Relaxed structures: U2Ti

In U2Ti, every Ti atom was replaced by Zr, Nb or Ta. Each began in the structure of U2Ti, and the atoms and the lattice relaxed within its symmetry.

U2Ti (P6/mmm), unstable to distortion according to a learned potential, relaxed in r2SCAN (our DFT code):
{"group": "P6/mmm", "cell": {"a": 4.75, "c": 2.784}, "sites": [["Ti", "1a", 0, 0, 0], ["U", "2d", "1/3", "2/3", 0.5]]}

U2Ti (P6/mmm), unstable to distortion according to a learned potential, relaxed in PBEsol (our DFT code):
{"group": "P6/mmm", "cell": {"a": 4.698, "c": 2.754}, "sites": [["Ti", "1a", 0, 0, 0], ["U", "2d", "1/3", "2/3", 0.5]]}

U2Ti (P6/mmm), unstable to distortion according to a learned potential, relaxed in OFR2 (VASP):
{"group": "P6/mmm", "cell": {"a": 4.724, "c": 2.768}, "sites": [["Ti", "1a", 0, 0, 0], ["U", "2d", "1/3", "2/3", 0.5]]}

U2Ti (P6/mmm), unstable to distortion according to a learned potential, relaxed in HSE06 (our DFT code):
{"group": "P6/mmm", "cell": {"a": 4.721, "c": 2.778}, "sites": [["Ti", "1a", 0, 0, 0], ["U", "2d", "1/3", "2/3", 0.5]]}

U2Zr (P6/mmm), unstable to distortion according to a learned potential, relaxed in OFR2 (VASP):
{"group": "P6/mmm", "cell": {"a": 4.892, "c": 2.897}, "sites": [["U", "2d", "1/3", "2/3", 0.5], ["Zr", "1a", 0, 0, 0]]}

U2Zr (P6/mmm), unstable to distortion according to a learned potential, relaxed in HSE06 (our DFT code):
{"group": "P6/mmm", "cell": {"a": 4.899, "c": 2.945}, "sites": [["U", "2d", "1/3", "2/3", 0.5], ["Zr", "1a", 0, 0, 0]]}

U2Nb (P6/mmm), unstable to distortion according to a learned potential, relaxed in PBEsol (our DFT code):
{"group": "P6/mmm", "cell": {"a": 4.775, "c": 2.803}, "sites": [["Nb", "1a", 0, 0, 0], ["U", "2d", "1/3", "2/3", 0.5]]}

U2Nb (P6/mmm), unstable to distortion according to a learned potential, relaxed in OFR2 (VASP):
{"group": "P6/mmm", "cell": {"a": 4.79, "c": 2.815}, "sites": [["Nb", "1a", 0, 0, 0], ["U", "2d", "1/3", "2/3", 0.5]]}

U2Nb (P6/mmm), unstable to distortion according to a learned potential, relaxed in HSE06 (our DFT code):
{"group": "P6/mmm", "cell": {"a": 4.781, "c": 2.837}, "sites": [["Nb", "1a", 0, 0, 0], ["U", "2d", "1/3", "2/3", 0.5]]}

U2Ta (P6/mmm), unstable to distortion according to a learned potential, relaxed in OFR2 (VASP):
{"group": "P6/mmm", "cell": {"a": 4.811, "c": 2.815}, "sites": [["Ta", "1a", 0, 0, 0], ["U", "2d", "1/3", "2/3", 0.5]]}

U2Ta (P6/mmm), unstable to distortion according to a learned potential, relaxed in HSE06 (our DFT code):
{"group": "P6/mmm", "cell": {"a": 4.807, "c": 2.838}, "sites": [["Ta", "1a", 0, 0, 0], ["U", "2d", "1/3", "2/3", 0.5]]}
